Relaxed structures: Pt3PO4F3

The amount of N in Pt3PO4F3 was varied, by putting it in place of one O atom (4-fold site) in cells of 22 and 11 atoms. In each cell the atoms and the lattice relaxed.

Pt3PO4F3 (R3), relaxed in PBE (Quantum ESPRESSO):
{"group": "R3", "cell": {"a": 11.569, "c": 4.687}, "sites": [["F", "9b", 0.0564, 0.6077, 0.9221], ["O", "3a", 0, 0, 0.4166], ["O", "9b", 0.1446, 0.0411, 0.95], ["P", "3a", 0, 0, 0.0389], ["Pt", "9b", 0.1833, 0.7047, 0.2424]]}

N substituting for O (4-fold site) in Pt3PO4F3 (R3), 12.5% N, spin-polarized, relaxed in PBE (Quantum ESPRESSO):
{"group": "R3", "cell": {"a": 11.504, "c": 9.373}, "sites": [["F", "9b", 0.11, 0.3874, 0.2944], ["F", "9b", 0.1238, 0.3932, 0.7934], ["N", "3a", 0, 0, 0.214], ["O", "3a", 0, 0, 0.71], ["O", "9b", 0.0388, 0.8943, 0.9709], ["O", "9b", 0.0409, 0.8954, 0.4791], ["P", "3a", 0, 0, 0.0221], ["P", "3a", 0, 0, 0.5223], ["Pt", "9b", 0.0373, 0.1799, 0.2859], ["Pt", "9b", 0.0403, 0.1898, 0.7865]]}

N substituting for O (4-fold site) in Pt3PO4F3 (R3), 25% N, spin-polarized, relaxed in PBE (Quantum ESPRESSO):
{"group": "R3", "cell": {"a": 11.39, "c": 4.745}, "sites": [["F", "9b", 0.0582, 0.6059, 0.9223], ["N", "3a", 0, 0, 0.4262], ["O", "9b", 0.1464, 0.0412, 0.9494], ["P", "3a", 0, 0, 0.0482], ["Pt", "9b", 0.1808, 0.1426, 0.5698]]}
